GdMn4In4Al4 (I4/mmm)

The starting structure is that of CaMn4Al8 (I4/mmm), with Ca replaced by Gd, and the Al on one of its sites replaced by In.

Method
VASP relaxed the atoms and the lattice in PBE+U, with PBE PAW potentials (Al, Mn_pv, In_d, Gd), a 520 eV cutoff, Gaussian smearing of 0.1 eV, U = 6 eV on Gd f and 6×6×6 k-points along the computed cell's own vectors. The spins are collinear and spin–orbit coupling is left out, so no moment has an orbital part. An atom's moment is the part within a sphere round it, so the atoms' moments needn't add up to the cell's. In a test, such moments on V to Ni lay typically 0.2 to 0.4 μB from measured ordered moments. In a test, a search of spin orders like the one below ended with antiparallel spins for three in four known antiferromagnets, and with parallel ones for seven in eight ferromagnets.

Computing times, on virtual CPUs of a shared Intel Xeon server
Method | k-points | Work | Runs | Total CPU time
PBE+U (VASP) | 6×6×6 | 1 cell of 13 atoms, relaxed | 7 | 8.9 h
A total includes any relaxation, mostly from another method's geometry, and further runs for band edges, spin states, other properties or references, whose cells and meshes can differ.

The PBE+U formation energy is against the pure elements, each relaxed by the same method, and has no fitted corrections. In a test on known compounds, such values lay typically 0.05 eV per atom from measured enthalpies, and over 0.18 in one case of ten. It doesn't show whether the crystal is stable against other compounds.

Results
Net spin moment of the 13-atom cell: PBE+U gives 2.42 μB
Formation energy: PBE+U gives −0.124 eV/atom
Volume: PBE+U gives 17.75 Å³ per atom

In PBE+U the state given has antiparallel spins that don't cancel, and no gap or one of under 0.1 eV. Its spins started with sizes of 4 μB on Mn and 7 μB on Gd. The crystal was first relaxed from a start with the spin of Gd opposed to those of the 3d metals, and two other patterns of signs were then tried at that geometry. The first state is the one given. The nearest other had antiparallel spins that cancel, and lay 6 meV per atom of Gd or Mn above it. So small a difference leaves the true order open. The relaxation kept the symmetry of the atoms and their starting spins. Any distortions of under 0.02 Å were then averaged out.

Structure
The crystal is tetragonal (I4/mmm). Its 13-atom cell in JSON:
{"lattice_angstrom": [[-4.6187, 4.6187, 2.7045], [4.6187, -4.6187, 2.7045], [4.6187, 4.6187, -2.7045]], "species": ["Al", "Al", "Al", "Al", "Mn", "Mn", "Mn", "Mn", "In", "In", "In", "In", "Gd"], "fractional": [[0.5, 0.287, 0.787], [0.287, 0.5, 0.787], [0.5, 0.713, 0.213], [0.713, 0.5, 0.213], [0.5, 0.5, 0.5], [0.0, 0.0, 0.5], [0.0, 0.5, 0.0], [0.5, 0.0, 0.0], [0.6652, 0.0, 0.6652], [0.3348, 0.0, 0.3348], [0.0, 0.3348, 0.3348], [0.0, 0.6652, 0.6652], [0.0, 0.0, 0.0]]}

Spin moments in μB, in the same order of atoms:
PBE+U: −0.04 −0.04 −0.04 −0.04 2.55 2.55 2.55 2.55 −0.05 −0.05 −0.05 −0.05 −7.00